Relaxed structures: Ag2Cu7

Films of Ag2Cu7 with (11-20) faces were cut to different thicknesses. Each has the bulk's composition, and bare surfaces. Indices refer to the conventional cell of the ordered crystal (R-3). On the cubic axes of the simpler crystal in which Cu and Ag aren't told apart, (11-20) is of the type {211}. The in-plane lattice was held at the bulk's, and all atoms relaxed.

Ag2Cu7 (R-3), relaxed in PBEsol:
{"group": "R-3", "cell": {"a": 4.557, "c": 18.966}, "sites": [["Ag", "6c", 0, 0, 0.3331], ["Cu", "3a", 0, 0, 0], ["Cu", "18f", 0.0018, 0.6752, 0.1145]]}

The (11-20) surface of Ag2Cu7 (R-3), 4.6 Å film, relaxed in r2SCAN:
18
Lattice="6.8857 -0.0013 0 -3.0508 7.3309 0 0 0 16.8672" pbc="T T F"
Cu 4.002 1.731 6.837
Cu 1.943 6.548 6.801
Cu 2.998 4.044 6.854
Ag -0.361 1.358 7.009
Ag -2.361 6.104 7.011
Cu -1.504 3.674 7.565
Cu 2.061 0.853 7.949
Cu 0.991 3.33 8.019
Cu -0.001 5.686 8.005
Cu 4.369 0.334 8.848
Cu 3.299 2.811 8.918
Cu 2.311 5.309 8.862
Cu 3.813 7.321 9.303
Ag 5.721 2.306 9.858
Ag 4.671 4.891 9.856
Cu 1.358 1.933 10.03
Cu -0.688 6.951 10.014
Cu 0.366 4.447 10.066

The (11-20) surface of Ag2Cu7 (R-3), 4.6 Å film, relaxed in PBEsol:
18
Lattice="6.8476 -0.0002 0 -3.0328 7.2875 0 0 0 16.8672" pbc="T T F"
Cu 3.946 1.705 6.809
Cu 2.942 4.01 6.828
Cu 1.889 6.49 6.773
Ag -0.4 1.321 7.074
Ag -2.393 6.06 7.073
Cu -1.516 3.645 7.509
Cu 2.033 0.841 7.971
Cu 0.967 3.3 8.04
Cu -0.02 5.647 8.027
Cu 4.364 0.344 8.827
Cu 2.318 5.284 8.84
Cu 3.298 2.802 8.896
Cu 3.814 7.286 9.358
Ag 5.731 2.323 9.793
Ag 4.692 4.871 9.794
Cu -0.643 6.921 10.04
Cu 1.385 1.939 10.058
Cu 0.41 4.441 10.094

The (11-20) surface of Ag2Cu7 (R-3), 6.8 Å film, relaxed in r2SCAN:
27
Lattice="6.8857 -0.0013 0 -3.0508 7.3309 0 0 0 19.1458" pbc="T T F"
Cu 3.911 1.671 6.831
Cu 2.957 4.051 6.809
Cu 1.888 6.511 6.768
Ag -0.402 1.307 7.034
Ag -2.391 6.129 7.029
Cu -1.503 3.672 7.303
Cu 0.978 3.32 8.072
Cu -0.01 5.682 8.074
Cu 1.985 0.822 8.153
Cu 4.377 0.344 8.842
Cu 2.35 5.31 8.836
Cu 3.314 2.827 8.874
Cu 0 0 9.573
Ag 5.88 2.387 9.567
Ag -2.045 4.942 9.578
Cu 1.485 2.02 10.309
Cu 0.521 4.503 10.272
Cu -0.542 6.986 10.304
Cu 1.85 6.508 10.993
Cu 3.845 1.648 11.072
Cu 2.857 4.01 11.074
Cu 5.338 3.658 11.843
Ag 6.226 1.2 12.117
Ag 4.237 6.022 12.112
Cu 0.878 3.279 12.337
Cu -0.076 5.659 12.314
Cu 1.947 0.819 12.378

The (11-20) surface of Ag2Cu7 (R-3), 6.8 Å film, relaxed in PBEsol:
27
Lattice="6.8476 -0.0002 0 -3.0328 7.2875 0 0 0 19.1458" pbc="T T F"
Cu 3.883 1.658 6.831
Cu 2.933 4.024 6.81
Cu 1.871 6.471 6.772
Ag -0.414 1.29 7.075
Ag -2.396 6.089 7.073
Cu -1.498 3.648 7.315
Cu 0.97 3.294 8.076
Cu -0.016 5.651 8.081
Cu 1.97 0.817 8.152
Cu 4.356 0.348 8.845
Cu 2.34 5.277 8.838
Cu 3.302 2.811 8.875
Cu 0 0 9.573
Ag 5.848 2.38 9.568
Ag -2.033 4.907 9.578
Cu 1.475 2.01 10.307
Cu 0.513 4.476 10.271
Cu -0.541 6.94 10.301
Cu 1.845 6.47 10.993
Cu 3.831 1.637 11.065
Cu 2.845 3.994 11.069
Cu 5.313 3.639 11.831
Ag 6.21 1.198 12.073
Ag 4.229 5.998 12.07
Cu 0.882 3.263 12.336
Cu -0.069 5.63 12.315
Cu 1.944 0.816 12.373

The (11-20) surface of Ag2Cu7 (R-3), 9.1 Å film, relaxed in r2SCAN:
36
Lattice="6.8857 -0.0013 0 -3.0508 7.3309 0 0 0 21.4243" pbc="T T F"
Cu 1.932 6.528 6.835
Cu 3.954 1.685 6.87
Cu 2.987 4.079 6.861
Ag -0.351 1.329 7.011
Ag -2.344 6.152 7.003
Cu -1.459 3.693 7.251
Cu 0.996 3.343 8.084
Cu 0.014 5.688 8.089
Cu 2.013 0.829 8.158
Cu 4.376 0.348 8.885
Cu 3.305 2.821 8.897
Cu 2.324 5.298 8.903
Cu 0.011 0.004 9.497
Ag -0.996 2.416 9.51
Ag -2.035 4.918 9.516
Cu 1.491 2.024 10.349
Cu -0.548 6.969 10.34
Cu 0.47 4.489 10.381
Cu 1.839 6.506 11.043
Cu 3.87 1.64 11.075
Cu 2.858 4.026 11.085
Ag 6.356 1.248 11.914
Cu 5.349 3.66 11.927
Ag 4.345 6.077 11.908
Cu 2.055 0.843 12.527
Cu 0.984 3.316 12.54
Cu -0.015 5.697 12.522
Cu 4.365 0.321 13.34
Cu 3.347 2.835 13.266
Cu 2.296 5.307 13.336
Cu 3.768 7.303 14.174
Ag 5.711 2.335 14.414
Ag 4.653 4.843 14.421
Cu 1.407 1.979 14.554
Cu 0.377 4.467 14.59
Cu -0.678 6.916 14.564

The (11-20) surface of Ag2Cu7 (R-3), 9.1 Å film, relaxed in PBEsol:
36
Lattice="6.8476 -0.0002 0 -3.0328 7.2875 0 0 0 21.4243" pbc="T T F"
Cu 1.905 6.486 6.838
Cu 3.919 1.671 6.872
Cu 2.956 4.048 6.864
Ag -0.372 1.309 7.062
Ag -2.357 6.107 7.059
Cu -1.462 3.666 7.278
Cu 0.984 3.314 8.098
Cu 0.003 5.655 8.103
Cu 1.994 0.824 8.162
Cu 4.356 0.352 8.888
Cu 3.295 2.806 8.902
Cu 2.316 5.267 8.904
Cu 0.01 0.004 9.509
Ag -0.993 2.406 9.526
Ag -2.025 4.885 9.531
Cu 1.481 2.014 10.349
Cu -0.544 6.925 10.339
Cu 0.467 4.463 10.381
Cu 1.831 6.468 11.044
Cu 3.85 1.629 11.075
Cu 2.842 4.006 11.085
Ag 6.324 1.238 11.898
Cu 5.321 3.64 11.916
Ag 4.323 6.046 11.893
Cu 2.037 0.838 12.522
Cu 0.976 3.291 12.536
Cu -0.018 5.664 12.521
Cu 4.348 0.33 13.327
Cu 3.337 2.82 13.262
Cu 2.295 5.276 13.321
Cu 3.761 7.265 14.146
Ag 5.703 2.335 14.362
Ag 4.656 4.824 14.366
Cu 1.413 1.973 14.552
Cu 0.393 4.445 14.587
Cu -0.657 6.883 14.561
